Cd4HgSeTe4 (I4mm)

This crystal was modelled from Pb4HgSeTe4 (I4mm; itself made from Pb5SeTe4 by substitution) by replacing Pb by Cd.

Method
The DFT code relaxed the cell in r2SCAN, with the DFT code's soft PAW datasets, plane waves to 500 eV, Gaussian smearing of 0.1 eV. A copy was also relaxed with the hybrid HSE06, PBEsol and the machine-learned potential PET-OMAD-S.

Computing times, on virtual CPUs of a shared AMD EPYC server
Method | k-points | One run
r2SCAN | 7×7×7 | 4 min on 1 CPU
PBEsol | 7×7×7 | 2.7 min on 1 CPU
r2SCAN+rVV10 | 7×7×7 | 1.7 min on 1 CPU
HSE06 | 7×7×7 | 2.7 min on 16 CPUs
PET-OMAD-S | n/a | under 1 s on 1 CPU
One run is the wall time to compute the 10-atom cell from scratch, at fixed geometry with those k-points, plus any analysis of its bands, orbitals and charges, which differs between methods.

A machine-learned potential finds that this structure, once disturbed, distorts and gains at least 55 meV per atom. HSE06 tends to make a metal's bands too wide and its moments too large, so a GGA is often nearer to measurement. The density of states is a broadened average over interpolated bands, and can be 20% or more from the value at the Fermi level itself.

Structure
data_Cd4HgSeTe4
_symmetry_space_group_name_H-M 'I4mm'
_symmetry_Int_Tables_number 107
_cell_length_a 4.23
_cell_length_b 4.23
_cell_length_c 30.531
_cell_angle_alpha 90
_cell_angle_beta 90
_cell_angle_gamma 90
loop_
_atom_site_label
_atom_site_fract_x
_atom_site_fract_y
_atom_site_fract_z
Se1 0 0 0.4977
Te1 0 0 0.0965
Te2 0 0 0.7003
Te3 0 0 0.3022
Te4 0 0 0.9016
Hg1 0 0 0.5945
Cd1 0 0 0.799
Cd2 0 0 0.2025
Cd3 0 0 0.407
Cd4 0 0 0.9987

Properties
Method | Formation energy (eV/atom) | Volume per atom (Å³) | Density of states at E_F (states/eV per atom)
r2SCAN | −0.359 | 27.32 | 0.36
HSE06 | −0.347 | 27.27 | 0.27
PBEsol | −0.246 | 26.16 | 0.42
PET-OMAD-S | −0.244 | 26.17 | n/a

It has no band gap in r2SCAN. It has none in HSE06 either.

Stability
At 0 K, PET-OMAD-S finds a vibration that is very soft or unstable.